Relaxed structures: Sn3PtSe8

In Sn3PtSe8, one Sn atom in 6 (site 3 of 3) was replaced by Ga, Nb or Sb. All runs used one cell of 24 atoms, in which the atoms and the lattice relaxed.

Sn3PtSe8 (P2/m), relaxed in PBE+D3(BJ) (VASP):
{"group": "P2/m", "cell": {"a": 6.618, "b": 3.834, "c": 11.363, "beta": 90.13}, "sites": [["Pt", "1h", 0.5, 0.5, 0.5], ["Se", "2m", 0.3333, 0, 0.1393], ["Se", "2m", 0.3548, 0, 0.6206], ["Se", "2n", 0.1653, 0.5, 0.8572], ["Se", "2n", 0.1885, 0.5, 0.3697], ["Sn", "1a", 0, 0, 0], ["Sn", "1c", 0, 0, 0.5], ["Sn", "1e", 0.5, 0.5, 0]]}

Ga substituting for Sn (site 3 of 3) in Sn3PtSe8 (P2/m), 1 in 6, relaxed in PBE+D3(BJ) (VASP):
{"group": "C2/m", "cell": {"a": 13.278, "b": 7.67, "c": 12.732, "beta": 121.34}, "sites": [["Ga", "2b", 0, 0.5, 0], ["Pt", "4i", 0.2499, 0, 0.4995], ["Se", "4i", 0.0918, 0.5, 0.8564], ["Se", "4i", 0.093, 0, 0.8508], ["Se", "4i", 0.1622, 0, 0.6351], ["Se", "4i", 0.1634, 0.5, 0.6373], ["Se", "8j", 0.1146, 0.2506, 0.375], ["Se", "8j", 0.1497, 0.2585, 0.1389], ["Sn", "2a", 0, 0, 0], ["Sn", "4e", 0.25, 0.25, 0], ["Sn", "4h", 0, 0.2519, 0.5]]}

Nb substituting for Sn (site 3 of 3) in Sn3PtSe8 (P2/m), 1 in 6, relaxed in PBE+D3(BJ) (VASP):
{"group": "C2/m", "cell": {"a": 13.254, "b": 7.661, "c": 12.88, "beta": 120.26}, "sites": [["Nb", "2b", 0, 0.5, 0], ["Pt", "4i", 0.2498, 0.5, 0.4994], ["Se", "4i", 0.0884, 0.5, 0.8584], ["Se", "4i", 0.093, 0, 0.8518], ["Se", "4i", 0.1588, 0, 0.633], ["Se", "4i", 0.1605, 0.5, 0.6326], ["Se", "8j", 0.1169, 0.2496, 0.3771], ["Se", "8j", 0.147, 0.264, 0.1379], ["Sn", "2a", 0, 0, 0], ["Sn", "4e", 0.25, 0.25, 0], ["Sn", "4h", 0, 0.252, 0.5]]}

Sb substituting for Sn (site 3 of 3) in Sn3PtSe8 (P2/m), 1 in 6, relaxed in PBE+D3(BJ) (VASP):
{"group": "C2/m", "cell": {"a": 13.249, "b": 7.682, "c": 13.137, "beta": 120.22}, "sites": [["Pt", "4i", 0.2498, 0.5, 0.4992], ["Sb", "2b", 0, 0.5, 0], ["Se", "4i", 0.0959, 0, 0.8577], ["Se", "4i", 0.0974, 0.5, 0.8552], ["Se", "4i", 0.1594, 0, 0.6309], ["Se", "4i", 0.1601, 0.5, 0.63], ["Se", "8j", 0.1171, 0.2494, 0.3794], ["Se", "8j", 0.1559, 0.2456, 0.1418], ["Sn", "2a", 0, 0, 0], ["Sn", "4e", 0.25, 0.25, 0], ["Sn", "4h", 0, 0.2496, 0.5]]}
